Relaxed structures: Ga2Al3P5

In Ga2Al3P5, one Ga atom in 6 was replaced by Si, Zn or Sn. All runs used one cell of 30 atoms, in which the atoms and the lattice relaxed.

Ga2Al3P5 (Cm), relaxed in PBEsol (VASP):
{"group": "Cm", "cell": {"a": 6.683, "b": 19.302, "c": 3.859, "beta": 125.26}, "sites": [["Al", "2a", 0.4999, 0.5, 0.9999], ["Al", "4b", 0, 0.2, 0.0001], ["Ga", "4b", 0.0001, 0.4003, 0.0001], ["P", "2a", 0.2502, 0, 0.7501], ["P", "4b", 0.2493, 0.4, 0.7493], ["P", "4b", 0.2505, 0.1996, 0.7505]]}

Si substituting for Ga in Ga2Al3P5 (Cm), 1 in 6, relaxed in PBEsol (VASP):
30
Lattice="-3.8377 0.0006 -5.4274 -7.7345 -0.0064 5.4693 1.9236 9.581 2.7092" pbc="T T T"
P -5.764 0.003 -4.06
Ga -5.791 1.908 -2.684
Ga -1.927 1.896 -2.677
Al -1.954 5.754 -2.715
P -7.718 1.902 -1.324
P -3.858 1.92 -1.343
P -3.85 5.749 -1.342
Al -3.839 0.001 0.008
Al -7.71 3.833 0.025
Al -3.869 3.835 0.035
Al -0.001 3.851 0.032
Ga -3.864 7.67 -0.005
Si -0.012 7.671 -0.003
P -1.875 7.661 1.307
P -9.625 3.806 1.408
P -5.797 3.834 1.398
P -1.932 3.818 1.372
P -5.787 7.661 1.359
Ga -5.792 1.904 2.734
Al -1.922 5.742 2.719
Al -5.785 5.767 2.748
Al -5.78 9.557 2.743
Al 1.895 9.576 2.71
P -7.707 1.923 4.114
P -7.73 5.821 4.134
P -3.851 5.754 4.077
P -7.72 9.507 4.129
P -3.845 9.573 4.069
Ga -3.868 7.667 5.423
P -5.857 7.657 6.748

Zn substituting for Ga in Ga2Al3P5 (Cm), 1 in 6, relaxed in PBEsol (VASP):
30
Lattice="-3.8648 0.0002 -5.4636 -7.6848 0 5.4318 1.9323 9.6568 2.7315" pbc="T T T"
Ga -5.774 1.924 -2.75
P -7.706 1.933 -1.392
P -3.853 1.931 -1.38
P -3.853 5.808 -1.373
P -3.853 9.653 -1.373
Al -7.717 0.004 -0.016
Al -7.701 3.864 -0.019
Al -3.84 3.867 -0.018
Ga -3.833 7.731 -0.001
P -9.634 3.866 1.339
P -5.771 3.853 1.347
P -5.779 7.724 1.35
P -1.921 3.858 1.361
P -1.919 7.725 1.353
Ga -9.609 1.922 2.673
Ga -5.769 1.927 2.711
Al -9.585 5.807 2.7
Al -5.785 5.788 2.72
Al -1.916 5.809 2.714
Al -9.586 9.643 2.695
Al -1.915 9.643 2.709
P -7.703 1.922 4.063
P -7.694 5.806 4.09
P -3.849 5.804 4.087
P -7.695 9.65 4.091
P -3.849 9.655 4.086
Al -7.678 3.868 5.41
Zn -7.671 7.729 5.428
Ga -3.85 7.73 5.456
P -5.772 7.724 6.804

Sn substituting for Ga in Ga2Al3P5 (Cm), 1 in 6, relaxed in PBEsol (VASP):
30
Lattice="-3.8591 0.0003 -5.466 -7.7938 -0.0027 5.5196 1.9315 9.6597 2.731" pbc="T T T"
P -5.795 0.003 -4.091
Ga -5.821 1.932 -2.718
Ga -1.942 1.97 -2.706
Al -1.956 5.762 -2.729
P -7.752 1.941 -1.353
P -3.879 1.932 -1.365
P -3.872 5.798 -1.351
Al -7.727 0.011 0.001
Al -0.021 0.036 0
Al -0.008 3.824 0.027
Al -7.77 3.852 0.046
Al -3.887 3.857 0.017
Ga -3.935 7.734 -0.005
Sn -0.032 7.738 0.018
Al -3.897 0.04 0.052
P -9.687 0.118 1.333
P -5.826 0.011 1.404
P -5.82 3.843 1.386
P -9.712 3.855 1.406
P -1.947 3.856 1.375
P -5.829 7.725 1.389
P -2.089 7.723 1.476
Al -5.801 5.78 2.736
Ga -5.841 1.932 2.775
Al -1.973 5.75 2.79
P -7.783 1.932 4.131
P -7.761 5.687 4.075
P -3.904 5.785 4.145
Ga -3.872 7.732 5.47
P -5.73 7.725 6.94
